Relaxed structures: BiFe2AlO6

Biaxial strain was applied to BiFe2AlO6 in the (0001) plane. Positive strain is tensile. Indices refer to the conventional cell of the ordered crystal (R3). The atoms and the rest of the lattice relaxed, so that the only stress is the imposed one.

BiFe2AlO6 (R3), -1.5% biaxial strain in the (0001) plane, spin-polarized, relaxed in PBE:
{"group": "R3", "cell": {"a": 5.176, "c": 14.372}, "sites": [["Al", "3a", 0, 0, 0.519], ["Bi", "3a", 0, 0, 0.9951], ["Fe", "3a", 0, 0, 0.2096], ["Fe", "3a", 0, 0, 0.7282], ["O", "9b", 0.0004, 0.6618, 0.7879], ["O", "9b", 0.0914, 0.3591, 0.2755]]}

BiFe2AlO6 (R3), -3% biaxial strain in the (0001) plane, spin-polarized, relaxed in PBE:
{"group": "R3", "cell": {"a": 5.097, "c": 14.639}, "sites": [["Al", "3a", 0, 0, 0.4797], ["Bi", "3a", 0, 0, 0.0048], ["Fe", "3a", 0, 0, 0.271], ["Fe", "3a", 0, 0, 0.7934], ["O", "9b", 0.0006, 0.6614, 0.2112], ["O", "9b", 0.0232, 0.4234, 0.0585]]}

BiFe2AlO6 (R3), -4.5% biaxial strain in the (0001) plane, spin-polarized, relaxed in PBE:
{"group": "R3", "cell": {"a": 5.018, "c": 14.994}, "sites": [["Al", "3a", 0, 0, 0.4781], ["Bi", "3a", 0, 0, 0.0045], ["Fe", "3a", 0, 0, 0.2689], ["Fe", "3a", 0, 0, 0.7966], ["O", "9b", 0.0023, 0.6618, 0.21], ["O", "9b", 0.0203, 0.4192, 0.06]]}

BiFe2AlO6 (R3), -4.5% biaxial strain in the (0001) plane, other dimensions held, spin-polarized, relaxed in PBE:
{"group": "R3", "cell": {"a": 5.018, "c": 14.143}, "sites": [["Al", "3a", 0, 0, 0.4809], ["Bi", "3a", 0, 0, 0.0081], ["Fe", "3a", 0, 0, 0.2737], ["Fe", "3a", 0, 0, 0.7938], ["O", "9b", 0.0084, 0.6732, 0.5451], ["O", "9b", 0.0222, 0.4339, 0.0553]]}
